Computed properties of TiPtP2Cl2 (P2/m)

This crystal was built from ZrPtAs2Cl2 (P2/m; itself made from PtSe2 by substitution) by replacing As by P, then replacing Zr by Ti.

The geometry is from r2SCAN (VASP, 450 eV cutoff) under symmetry constraints. Values from PBE (VASP) and the machine-learned potential MACE-MPA-0 follow a separate relaxation.

Computing times, on virtual CPUs of a shared server
Method | k-points | One run
r2SCAN (VASP) | 7×9×7 | not given
r2SCAN (GPAW) | 7×9×7 | 4 min on 6 CPUs
PBE (VASP) | 7×9×7 | not given
MACE-MPA-0 | n/a | under 1 s on 1 CPU
One run is the wall time to compute the 6-atom cell from scratch, at fixed geometry with those k-points, plus any analysis of its bands, orbitals and charges, which differs between methods.

A machine-learned potential finds that this structure, once disturbed, distorts and gains at least 165 meV per atom. The density of states is a broadened average over interpolated bands, and can be 20% or more from the value at the Fermi level itself. The orbitals' densities at the program's own Fermi level add up to more than the r2SCAN density of states. Two such values in three are over 10% too low, and some by half. The formation energy's elemental references include orthorhombic P.

Method | Formation energy (eV/atom) | Volume per atom (Å³) | Density of states at E_F (states/eV per atom)
r2SCAN | −0.476 | 19.85 | 0.23
PBE | −0.364 | 20.16 | 0.30
MACE-MPA-0 | −0.468 | 20.22 | n/a

It has no band gap in r2SCAN, and the states at the Fermi level are mainly Ti d and Pt d.

At 0 K, MACE-MPA-0 finds it unstable, with imaginary vibration at the zone centre (down to 159i cm⁻¹).

The crystal is monoclinic (P2/m). Its primitive cell in extended XYZ format, in Å:
6
Lattice="5.5547 0 -1.4403 0 3.7724 0 -1.3494 0 6.0336" pbc="T T T"
Cl 3.492 0 2.395
Cl 0.713 0 2.198
P 0.323 1.886 5.266
P 3.882 1.886 -0.672
Ti 0 0 0
Pt -0.675 1.886 3.017